Relaxed structures: TaNbPdNi

In TaNbPdNi, every Pd atom was replaced by Cu, Zn or Ag. Each began in the structure of TaNbPdNi, and the atoms and the lattice relaxed within its symmetry.

TaNbPdNi (P4mm), relaxed in PBEsol (our DFT code):
{"group": "P4mm", "cell": {"a": 3.198, "c": 5.924}, "sites": [["Nb", "1b", 0.5, 0.5, 0.3004], ["Ni", "1b", 0.5, 0.5, 0.7968], ["Pd", "1a", 0, 0, 0.5471], ["Ta", "1a", 0, 0, 0.0006]]}

TaNbPdNi (P4mm), relaxed in AM05 (Quantum ESPRESSO):
{"group": "P4mm", "cell": {"a": 3.193, "c": 5.923}, "sites": [["Nb", "1b", 0.5, 0.5, 0.3002], ["Ni", "1b", 0.5, 0.5, 0.7968], ["Pd", "1a", 0, 0, 0.5473], ["Ta", "1a", 0, 0, 0.0007]]}

TaNbPdNi (P4mm), relaxed in OFR2 (VASP):
{"group": "P4mm", "cell": {"a": 3.201, "c": 5.938}, "sites": [["Nb", "1b", 0.5, 0.5, 0.3008], ["Ni", "1b", 0.5, 0.5, 0.7965], ["Pd", "1a", 0, 0, 0.547], ["Ta", "1a", 0, 0, 0.0005]]}

TaNbPdNi (P4mm), relaxed in rSCAN (VASP):
{"group": "P4mm", "cell": {"a": 3.211, "c": 5.978}, "sites": [["Nb", "1b", 0.5, 0.5, 0.3], ["Ni", "1b", 0.5, 0.5, 0.7981], ["Pd", "1a", 0, 0, 0.547], ["Ta", "1a", 0, 0, 0.9999]]}

TaNbPdNi (P4mm), relaxed in LDA (SIESTA):
{"group": "P4mm", "cell": {"a": 3.165, "c": 5.886}, "sites": [["Nb", "1b", 0.5, 0.5, 0.2993], ["Ni", "1b", 0.5, 0.5, 0.7975], ["Pd", "1a", 0, 0, 0.5484], ["Ta", "1a", 0, 0, 0.9996]]}

TaNbCuNi (P4mm), relaxed in PBEsol (our DFT code):
{"group": "P4mm", "cell": {"a": 3.137, "c": 5.861}, "sites": [["Cu", "1a", 0, 0, 0.5577], ["Nb", "1b", 0.5, 0.5, 0.3133], ["Ni", "1b", 0.5, 0.5, 0.774], ["Ta", "1a", 0, 0, 0.9999]]}

TaNbCuNi (P4mm), relaxed in AM05 (Quantum ESPRESSO):
{"group": "P4mm", "cell": {"a": 3.13, "c": 5.853}, "sites": [["Cu", "1a", 0, 0, 0.5578], ["Nb", "1b", 0.5, 0.5, 0.3134], ["Ni", "1b", 0.5, 0.5, 0.7736], ["Ta", "1a", 0, 0, 0]]}

TaNbCuNi (P4mm), relaxed in OFR2 (VASP):
{"group": "P4mm", "cell": {"a": 3.141, "c": 5.866}, "sites": [["Cu", "1a", 0, 0, 0.5576], ["Nb", "1b", 0.5, 0.5, 0.3135], ["Ni", "1b", 0.5, 0.5, 0.7739], ["Ta", "1a", 0, 0, 0]]}

TaNbCuNi (P4mm), relaxed in rSCAN (VASP):
{"group": "P4mm", "cell": {"a": 3.15, "c": 5.9}, "sites": [["Cu", "1a", 0, 0, 0.5582], ["Nb", "1b", 0.5, 0.5, 0.3134], ["Ni", "1b", 0.5, 0.5, 0.7743], ["Ta", "1a", 0, 0, 0.999]]}

TaNbCuNi (P4mm), relaxed in LDA (SIESTA):
{"group": "P4mm", "cell": {"a": 3.092, "c": 5.83}, "sites": [["Cu", "1a", 0, 0, 0.5599], ["Nb", "1b", 0.5, 0.5, 0.3139], ["Ni", "1b", 0.5, 0.5, 0.7723], ["Ta", "1a", 0, 0, 0.9988]]}

TaNbZnNi (P4mm), relaxed in PBEsol (our DFT code):
{"group": "P4mm", "cell": {"a": 2.78, "c": 7.619}, "sites": [["Nb", "1b", 0.5, 0.5, 0.3047], ["Ni", "1b", 0.5, 0.5, 0.7691], ["Ta", "1a", 0, 0, 0.0004], ["Zn", "1a", 0, 0, 0.5707]]}

TaNbZnNi (P4mm), relaxed in AM05 (Quantum ESPRESSO):
{"group": "P4mm", "cell": {"a": 2.776, "c": 7.599}, "sites": [["Nb", "1b", 0.5, 0.5, 0.3049], ["Ni", "1b", 0.5, 0.5, 0.7688], ["Ta", "1a", 0, 0, 0.0004], ["Zn", "1a", 0, 0, 0.5707]]}

TaNbZnNi (P4mm), relaxed in OFR2 (VASP):
{"group": "P4mm", "cell": {"a": 2.786, "c": 7.627}, "sites": [["Nb", "1b", 0.5, 0.5, 0.3048], ["Ni", "1b", 0.5, 0.5, 0.7687], ["Ta", "1a", 0, 0, 0.0006], ["Zn", "1a", 0, 0, 0.5708]]}

TaNbZnNi (P4mm), relaxed in rSCAN (VASP):
{"group": "P4mm", "cell": {"a": 2.799, "c": 7.648}, "sites": [["Nb", "1b", 0.5, 0.5, 0.3049], ["Ni", "1b", 0.5, 0.5, 0.7682], ["Ta", "1a", 0, 0, 0], ["Zn", "1a", 0, 0, 0.5718]]}

TaNbZnNi (P4mm), relaxed in LDA (SIESTA):
{"group": "P4mm", "cell": {"a": 2.745, "c": 7.533}, "sites": [["Nb", "1b", 0.5, 0.5, 0.3062], ["Ni", "1b", 0.5, 0.5, 0.7677], ["Ta", "1a", 0, 0, 0.999], ["Zn", "1a", 0, 0, 0.572]]}

TaNbAgNi (P4mm), relaxed in PBEsol (our DFT code):
{"group": "P4mm", "cell": {"a": 3.168, "c": 6.255}, "sites": [["Ag", "1a", 0, 0, 0.5588], ["Nb", "1b", 0.5, 0.5, 0.2877], ["Ni", "1b", 0.5, 0.5, 0.8005], ["Ta", "1a", 0, 0, 0.9979]]}

TaNbAgNi (P4mm), relaxed in AM05 (Quantum ESPRESSO):
{"group": "P4mm", "cell": {"a": 3.167, "c": 6.233}, "sites": [["Ag", "1a", 0, 0, 0.5586], ["Nb", "1b", 0.5, 0.5, 0.2879], ["Ni", "1b", 0.5, 0.5, 0.8001], ["Ta", "1a", 0, 0, 0.9983]]}

TaNbAgNi (P4mm), relaxed in OFR2 (VASP):
{"group": "P4mm", "cell": {"a": 3.164, "c": 6.291}, "sites": [["Ag", "1a", 0, 0, 0.5592], ["Nb", "1b", 0.5, 0.5, 0.2879], ["Ni", "1b", 0.5, 0.5, 0.8004], ["Ta", "1a", 0, 0, 0.9974]]}

TaNbAgNi (P4mm), relaxed in rSCAN (VASP):
{"group": "P4mm", "cell": {"a": 3.156, "c": 6.433}, "sites": [["Ag", "1a", 0, 0, 0.5611], ["Nb", "1b", 0.5, 0.5, 0.2858], ["Ni", "1b", 0.5, 0.5, 0.8027], ["Ta", "1a", 0, 0, 0.9954]]}

TaNbAgNi (P4mm), relaxed in LDA (SIESTA):
{"group": "P4mm", "cell": {"a": 3.12, "c": 6.26}, "sites": [["Ag", "1a", 0, 0, 0.5605], ["Nb", "1b", 0.5, 0.5, 0.2864], ["Ni", "1b", 0.5, 0.5, 0.8013], ["Ta", "1a", 0, 0, 0.9967]]}
